In3GaBP2As3 (C2)

In3GaBP2As3 was derived from In3Ga2P2As3 (Imm2; itself made from InAs by substitution) by replacing 50% of the Ga by B in an ordered pattern.

The geometry is from r2SCAN (VASP, 520 eV cutoff) under symmetry constraints. Single-point runs followed with the hybrid HSE06 (VASP).

Computing times, on virtual CPUs of a shared Intel Xeon server
Method | k-points | One run
r2SCAN (VASP) | 4×4×4 | 2.2 min on 16 CPUs
Hartree-Fock (VASP) | 2×2×2 | 8.4 min on 16 CPUs
HSE06 (VASP) | 2×2×2 | 6.7 min on 16 CPUs
One run is the wall time to compute the 20-atom cell from scratch, at fixed geometry with those k-points, plus any analysis of its bands, orbitals and charges, which differs between methods.

The formation energy's elemental references include orthorhombic P.

data_In3GaBP2As3
_symmetry_space_group_name_H-M 'C2'
_symmetry_Int_Tables_number 5
_cell_length_a 5.61
_cell_length_b 28.692
_cell_length_c 5.674
_cell_angle_alpha 90
_cell_angle_beta 90.26
_cell_angle_gamma 90
loop_
_atom_site_label
_atom_site_fract_x
_atom_site_fract_y
_atom_site_fract_z
P1 0.213 0.1323 0.7256
P2 0.2443 0.8554 0.2507
B1 0 0.0939 0.5
Ga1 0 0.5936 0
B2 0 0.51 0.5
Ga2 0 0.0081 0
As1 0.2569 0.244 0.2498
As2 0.249 0.0514 0.2939
As3 0.2149 0.4673 0.2709
In1 0 0.6848 0.5
In2 0 0.1881 0
In3 0 0.911 0.5
In4 0 0.4073 0
In5 0 0.301 0.5
In6 0 0.8014 0

At 0 K, the machine-learned potential MACE-MPA-0 finds no imaginary vibration in a supercell of 80 atoms. Its r2SCAN energy of mixing from In3Ga2P2As3 and In3B2P2As3 in the Imm2 structure is −13 meV/atom.

Method | Band gap (eV) | Formation energy (eV/atom) | Volume per atom (Å³) | Harmonic-mean electron mass (m_e)
r2SCAN | 0.54 | −0.211 | 22.83 | 0.084
HSE06 | 0.96 | n/a | n/a | n/a

In r2SCAN the gap is direct in this ordered cell; the valence edge is mainly As p and P p. Hartree-Fock typically makes a semiconductor's gap 5.9 eV too wide. Hartree-Fock in the program VASP disagrees on the band gap, giving 6.31 eV. SG4 typically makes a semiconductor's gap 1.2 eV too narrow. SG4 in the program VASP disagrees on the band gap, giving 0.17 eV. The tight-binding model GFN1-xTB has no result, as it failed a test of convergence.